Relaxed structures: Al2SiO5

Biaxial strain was applied to Al2SiO5 in the (001) plane. Positive strain is tensile. The atoms and the rest of the lattice relaxed, so that the only stress is the imposed one.

Al2SiO5 (Pnnm), -0.75% biaxial strain in the (001) plane, relaxed in PBE (VASP):
{"group": "Pnnm", "cell": {"a": 7.818, "b": 7.921, "c": 5.637}, "sites": [["Al", "4e", 0, 0, 0.2417], ["Al", "4g", 0.1303, 0.6387, 0], ["O", "4g", 0.0739, 0.8616, 0.5], ["O", "4g", 0.0774, 0.8629, 0], ["O", "4g", 0.103, 0.4002, 0], ["O", "8h", 0.2304, 0.1325, 0.2393], ["Si", "4g", 0.2464, 0.2504, 0]]}

Al2SiO5 (Pnnm), -1.5% biaxial strain in the (001) plane, relaxed in PBE (VASP):
{"group": "Pnnm", "cell": {"a": 7.759, "b": 7.861, "c": 5.663}, "sites": [["Al", "4e", 0, 0, 0.2416], ["Al", "4g", 0.1312, 0.6383, 0], ["O", "4g", 0.0719, 0.8597, 0.5], ["O", "4g", 0.0787, 0.8631, 0], ["O", "4g", 0.1035, 0.3997, 0], ["O", "8h", 0.2303, 0.1308, 0.2389], ["Si", "4g", 0.2472, 0.2485, 0]]}

Al2SiO5 (Pnnm), -2.25% biaxial strain in the (001) plane, relaxed in PBE (VASP):
{"group": "Pnnm", "cell": {"a": 7.7, "b": 7.801, "c": 5.691}, "sites": [["Al", "4e", 0, 0, 0.2415], ["Al", "4g", 0.1321, 0.638, 0], ["O", "4g", 0.0697, 0.8578, 0.5], ["O", "4g", 0.08, 0.8633, 0], ["O", "4g", 0.1041, 0.3991, 0], ["O", "8h", 0.2304, 0.1292, 0.2385], ["Si", "4g", 0.2481, 0.2466, 0]]}

Al2SiO5 (Pnnm), -2.25% biaxial strain in the (001) plane, other dimensions held, relaxed in PBE (VASP):
{"group": "Pnnm", "cell": {"a": 7.7, "b": 7.801, "c": 5.613}, "sites": [["Al", "4e", 0, 0, 0.242], ["Al", "4g", 0.1313, 0.6379, 0], ["O", "4g", 0.0698, 0.8571, 0.5], ["O", "4g", 0.0804, 0.863, 0], ["O", "4g", 0.1038, 0.3992, 0], ["O", "8h", 0.2295, 0.1287, 0.2394], ["Si", "4g", 0.2477, 0.2472, 0]]}
